NbMnN (I41md)

The starting structure is that of Mo2N (I4_1/amd), with Mo replaced by equal parts of Nb and Mn in one ordered arrangement.

How was it computed?
Quantum ESPRESSO relaxed the cell in PBE, with SPMS 1.0 norm-conserving PBE pseudopotentials, cutoffs of 80 Ry for the orbitals and 320 Ry for the density, and Gaussian smearing of 0.1 eV. A copy was also relaxed with the machine-learned potential PET-OMat-S.

Computing times, on virtual CPUs of a shared server
Method | k-points | One run
PBE (Quantum ESPRESSO) | 11×11×11 | 2.9 min on 16 CPUs
PET-OMat-S | n/a | under 1 s on 1 CPU
One run is the wall time to compute the 6-atom cell from scratch, at fixed geometry with those k-points, plus any analysis of its bands, orbitals and charges, which differs between methods.

The density of states is a broadened average over interpolated bands, and can be 20% or more from the value at the Fermi level itself. The formation energy's elemental references include antiferromagnetic fcc Mn. The spins were started parallel, and another order may lie lower. The k-mesh alone can make changes of about 3% in the density of states, so its trend here is hardly resolved.

What does the calculation predict?
Formation energy (eV/atom): PBE gives −0.434, PET-OMat-S gives −0.432
Spin moment per atom (μB): PBE gives 0.58
Volume per atom (Å³): PBE gives 11.68, PET-OMat-S gives 12.57
Bulk modulus (GPa): PET-OMat-S gives 121
Density of states at E_F (states/eV per atom): PBE gives 0.67

It has no band gap in PBE, and the states at the Fermi level are mainly Mn d and Nb d.

What is known of its stability?
At 0 K, PET-OMat-S finds no imaginary vibration in a supercell of 48 atoms.

Where are the atoms?
data_NbMnN
_symmetry_space_group_name_H-M 'I41md'
_symmetry_Int_Tables_number 109
_cell_length_a 4.215
_cell_length_b 4.215
_cell_length_c 7.892
_cell_angle_alpha 90
_cell_angle_beta 90
_cell_angle_gamma 90
loop_
_atom_site_label
_atom_site_fract_x
_atom_site_fract_y
_atom_site_fract_z
N1 0 0 0.9964
Mn1 0 0 0.7351
Nb1 0 0 0.2685